Relaxed structures: HfN

In HfN, every Hf atom was replaced by Sc, Ti or Zr. Each began in the structure of HfN, and the atoms and the lattice relaxed within its symmetry.

ScN (Fm-3m), held on the lattice of HfN, relaxed in PBE (GPAW):
{"group": "Fm-3m", "cell": {"a": 4.549}, "sites": [["N", "4b", 0, 0, 0.5], ["Sc", "4a", 0, 0, 0]]}
